Relaxed structures: Mg2Cd3Sn3O8

In Mg2Cd3Sn3O8, every Mg atom was replaced by Cu or Zn. Each began in the structure of Mg2Cd3Sn3O8, and the atoms and the lattice relaxed within its symmetry.

Mg2Cd3Sn3O8 (C2), unstable to distortion according to a learned potential, relaxed in PBEsol:
{"group": "C2", "cell": {"a": 7.124, "b": 8.198, "c": 8.07, "beta": 90.01}, "sites": [["Cd", "2a", 0, 0.0611, 0], ["Cd", "2b", 0, 0.0575, 0.5], ["Cd", "2b", 0, 0.5847, 0.5], ["Mg", "4c", 0.247, 0.2993, 0.7417], ["O", "4c", 0.0149, 0.191, 0.2481], ["O", "4c", 0.0275, 0.7297, 0.7257], ["O", "4c", 0.2021, 0.8273, 0.0193], ["O", "4c", 0.2392, 0.4134, 0.5295], ["Sn", "2a", 0, 0.6363, 0], ["Sn", "4c", 0.2286, 0.3696, 0.2491]]}

Cu2Cd3Sn3O8 (C2), relaxed in PBEsol:
{"group": "C2", "cell": {"a": 7.863, "b": 8.099, "c": 7.268, "beta": 90.73}, "sites": [["Cd", "2a", 0, 0.0306, 0], ["Cd", "2b", 0, 0.0569, 0.5], ["Cd", "2b", 0, 0.6323, 0.5], ["Cu", "4c", 0.2376, 0.8612, 0.3122], ["O", "4c", 0.0096, 0.1909, 0.761], ["O", "4c", 0.1349, 0.6667, 0.7561], ["O", "4c", 0.1696, 0.8133, 0.0745], ["O", "4c", 0.2244, 0.4469, 0.4575], ["Sn", "2a", 0, 0.623, 0], ["Sn", "4c", 0.1864, 0.3495, 0.1969]]}

Zn2Cd3Sn3O8 (C2), unstable to distortion according to a learned potential, relaxed in PBEsol:
{"group": "C2", "cell": {"a": 7.071, "b": 8.453, "c": 7.952, "beta": 90.48}, "sites": [["Cd", "2a", 0, 0.0528, 0], ["Cd", "2b", 0, 0.0534, 0.5], ["Cd", "2b", 0, 0.5892, 0.5], ["O", "4c", 0.0078, 0.1825, 0.2474], ["O", "4c", 0.0355, 0.7314, 0.7255], ["O", "4c", 0.2019, 0.8306, 0.0226], ["O", "4c", 0.2363, 0.4161, 0.5316], ["Sn", "2a", 0, 0.6423, 0], ["Sn", "4c", 0.2156, 0.3644, 0.2488], ["Zn", "4c", 0.2457, 0.3062, 0.7394]]}
